Relaxed structures: NiCuAl4

Biaxial strain was applied to NiCuAl4 in the (10-10) plane. Positive strain is tensile. The atoms and the rest of the lattice relaxed, so that the only stress is the imposed one.

NiCuAl4 (P3m1), relaxed in PBEsol (VASP):
{"group": "P3m1", "cell": {"a": 2.786, "c": 12.394}, "sites": [["Al", "1a", 0, 0, 0.349], ["Al", "1b", "1/3", "2/3", 0.9757], ["Al", "1c", "2/3", "1/3", 0.1626], ["Al", "1c", "2/3", "1/3", 0.6755], ["Cu", "1b", "1/3", "2/3", 0.5106], ["Ni", "1a", 0, 0, 0.8266]]}

NiCuAl4 (P3m1), -1% biaxial strain in the (10-10) plane, relaxed in r2SCAN (VASP):
{"group": "Cm", "cell": {"a": 4.849, "b": 2.747, "c": 12.284, "beta": 90.01}, "sites": [["Al", "2a", 0.1677, 0.5, 0.6527], ["Al", "2a", 0.3334, 0, 0.8373], ["Al", "2a", 0.3347, 0, 0.3245], ["Al", "2a", 0.4974, 0.5, 0.0225], ["Cu", "2a", 0.001, 0, 0.4906], ["Ni", "2a", 0.1659, 0.5, 0.1724]]}

NiCuAl4 (P3m1), -1% biaxial strain in the (10-10) plane, relaxed in PBEsol (VASP):
{"group": "Cm", "cell": {"a": 4.872, "b": 2.758, "c": 12.27, "beta": 90.12}, "sites": [["Al", "2a", 0.1679, 0.5, 0.6514], ["Al", "2a", 0.3337, 0, 0.8372], ["Al", "2a", 0.3351, 0, 0.3248], ["Al", "2a", 0.4966, 0.5, 0.0237], ["Cu", "2a", 0.001, 0, 0.4899], ["Ni", "2a", 0.1658, 0.5, 0.1731]]}

NiCuAl4 (P3m1), -2% biaxial strain in the (10-10) plane, relaxed in r2SCAN (VASP):
{"group": "Cm", "cell": {"a": 4.894, "b": 2.72, "c": 12.16, "beta": 90.02}, "sites": [["Al", "2a", 0.1689, 0.5, 0.6529], ["Al", "2a", 0.3335, 0, 0.837], ["Al", "2a", 0.336, 0, 0.3248], ["Al", "2a", 0.4946, 0.5, 0.0221], ["Cu", "2a", 0.002, 0, 0.4909], ["Ni", "2a", 0.165, 0.5, 0.1722]]}

NiCuAl4 (P3m1), -2% biaxial strain in the (10-10) plane, relaxed in PBEsol (VASP):
{"group": "Cm", "cell": {"a": 4.926, "b": 2.73, "c": 12.146, "beta": 90.17}, "sites": [["Al", "2a", 0.1692, 0.5, 0.6516], ["Al", "2a", 0.3341, 0, 0.837], ["Al", "2a", 0.3367, 0, 0.325], ["Al", "2a", 0.4931, 0.5, 0.0233], ["Cu", "2a", 0.002, 0, 0.4902], ["Ni", "2a", 0.1649, 0.5, 0.1729]]}

NiCuAl4 (P3m1), -3% biaxial strain in the (10-10) plane, relaxed in r2SCAN (VASP):
{"group": "Cm", "cell": {"a": 4.943, "b": 2.692, "c": 12.036, "beta": 90.08}, "sites": [["Al", "2a", 0.1698, 0.5, 0.347], ["Al", "2a", 0.3333, 0, 0.1631], ["Al", "2a", 0.3372, 0, 0.6749], ["Al", "2a", 0.4922, 0.5, 0.9782], ["Cu", "2a", 0.003, 0, 0.5088], ["Ni", "2a", 0.1645, 0.5, 0.8279]]}

NiCuAl4 (P3m1), -3% biaxial strain in the (10-10) plane, relaxed in PBEsol (VASP):
{"group": "Cm", "cell": {"a": 4.982, "b": 2.702, "c": 12.022, "beta": 90.09}, "sites": [["Al", "2a", 0.1702, 0.5, 0.6517], ["Al", "2a", 0.3341, 0, 0.8368], ["Al", "2a", 0.338, 0, 0.3252], ["Al", "2a", 0.4905, 0.5, 0.0231], ["Cu", "2a", 0.0027, 0, 0.4905], ["Ni", "2a", 0.1644, 0.5, 0.1727]]}

NiCuAl4 (P3m1), -3% biaxial strain in the (10-10) plane, other dimensions held, relaxed in r2SCAN (VASP):
{"group": "Cm", "cell": {"a": 4.806, "b": 2.692, "c": 12.036, "beta": 90.0}, "sites": [["Al", "2a", 0.1686, 0.5, 0.6535], ["Al", "2a", 0.3332, 0, 0.8369], ["Al", "2a", 0.3352, 0, 0.3253], ["Al", "2a", 0.4959, 0.5, 0.0211], ["Cu", "2a", 0.0019, 0, 0.4913], ["Ni", "2a", 0.1652, 0.5, 0.172]]}

NiCuAl4 (P3m1), -3% biaxial strain in the (10-10) plane, other dimensions held, relaxed in PBEsol (VASP):
{"group": "Cm", "cell": {"a": 4.825, "b": 2.702, "c": 12.022, "beta": 90.0}, "sites": [["Al", "2a", 0.1687, 0.5, 0.6524], ["Al", "2a", 0.3335, 0, 0.8369], ["Al", "2a", 0.3354, 0, 0.3255], ["Al", "2a", 0.4954, 0.5, 0.022], ["Cu", "2a", 0.0018, 0, 0.4907], ["Ni", "2a", 0.1652, 0.5, 0.1726]]}
